Relaxed structures: BaCu2Se2

In BaCu2Se2, one Se atom in 10 was replaced by Cl or Br. All runs used one cell of 25 atoms, in which the atoms and the lattice relaxed.

BaCu2Se2 (I4/mmm), relaxed in PBE (GPAW):
{"group": "I4/mmm", "cell": {"a": 4.085, "c": 13.221}, "sites": [["Ba", "2a", 0, 0, 0], ["Cu", "4d", 0, 0.5, 0.25], ["Se", "4e", 0, 0, 0.3632]]}

Cl substituting for Se in BaCu2Se2 (I4/mmm), 1 in 10, relaxed in PBE (GPAW):
{"group": "I4", "cell": {"a": 9.229, "c": 13.51}, "sites": [["Ba", "2a", 0, 0, 0.0195], ["Ba", "8c", 0.096, 0.7027, 0.492], ["Cl", "2a", 0, 0, 0.3823], ["Cu", "4b", 0, 0.5, 0.2569], ["Cu", "8c", 0.0524, 0.2165, 0.7387], ["Cu", "8c", 0.1527, 0.2704, 0.2299], ["Se", "2a", 0, 0, 0.6389], ["Se", "8c", 0.0936, 0.6992, 0.1462], ["Se", "8c", 0.0958, 0.7025, 0.8796]]}

Br substituting for Se in BaCu2Se2 (I4/mmm), 1 in 10, relaxed in PBE (GPAW):
{"group": "I4", "cell": {"a": 9.238, "c": 13.49}, "sites": [["Ba", "2a", 0, 0, 0.0197], ["Ba", "8c", 0.097, 0.7001, 0.4943], ["Br", "2a", 0, 0, 0.3673], ["Cu", "4b", 0, 0.5, 0.2573], ["Cu", "8c", 0.0533, 0.2147, 0.7392], ["Cu", "8c", 0.1511, 0.2683, 0.2313], ["Se", "2a", 0, 0, 0.6368], ["Se", "8c", 0.0945, 0.6983, 0.1462], ["Se", "8c", 0.0953, 0.703, 0.8795]]}
